Computed properties of In3Se4 (C2/m)

The starting structure is a calculated one from the Alexandria database (agm003289673).

Method
Structure relaxed by r2SCAN in our DFT code. Relaxed separately: PBEsol (our DFT code) and the machine-learned potential PET-OMat-S.

Computing times, on virtual CPUs of a shared AMD EPYC server
Method | k-points | One run
r2SCAN (our DFT code) | 10×6×10 | 92 s on 2 CPUs
r2SCAN (VASP) | 10×6×10 | not given
PBEsol (our DFT code) | 10×6×10 | 96 s on 1 CPU
SCAN+rVV10 (VASP) | 10×6×10 | not given
r2SCAN+SOC (our DFT code) | 10×6×10 | 80 s on 6 CPUs
HSE06 (our DFT code) | 10×6×10 | 60 s on 16 CPUs
HSE03 (our DFT code) | 10×6×10 | 62 s on 16 CPUs
PET-OMat-S | n/a | under 1 s on 1 CPU
One run is the wall time to compute the 7-atom cell from scratch, at fixed geometry with those k-points, plus any analysis of its bands, orbitals and charges, which differs between methods.

The density of states is a broadened average over interpolated bands, and can be 20% or more from the value at the Fermi level itself.

Structure
data_In3Se4
_symmetry_space_group_name_H-M 'C2/m'
_symmetry_Int_Tables_number 12
_cell_length_a 14.606
_cell_length_b 3.994
_cell_length_c 6.878
_cell_angle_alpha 90
_cell_angle_beta 113.11
_cell_angle_gamma 90
loop_
_atom_site_label
_atom_site_fract_x
_atom_site_fract_y
_atom_site_fract_z
Se1 0.1261 0 0.4583
Se2 0.3603 0 0.0039
In1 0 0 0
In2 0.2697 0 0.2886

Properties
Formation energy (eV/atom): r2SCAN gives −0.617, PBEsol gives −0.462, PET-OMat-S gives −0.473
Volume per atom (Å³): r2SCAN gives 26.36, PBEsol gives 25.73, PET-OMat-S gives 27.26
Bulk modulus (GPa): PBEsol gives 43, PET-OMat-S gives 36
Density of states at E_F (states/eV per atom): r2SCAN gives 0.18, PBEsol gives 0.21
Shear modulus (GPa): PBEsol gives 18, PET-OMat-S gives 15
Debye temperature from elasticity (K): PBEsol gives 196, PET-OMat-S gives 181
Highest phonon at Γ (cm⁻¹): PBEsol gives 190, PET-OMat-S gives 182

It has no band gap in r2SCAN, and the states at the Fermi level are mainly In s and Se p. It has none in HSE06 or HSE03 either.

Stability
At 0 K, PBEsol finds no imaginary vibration at the zone centre.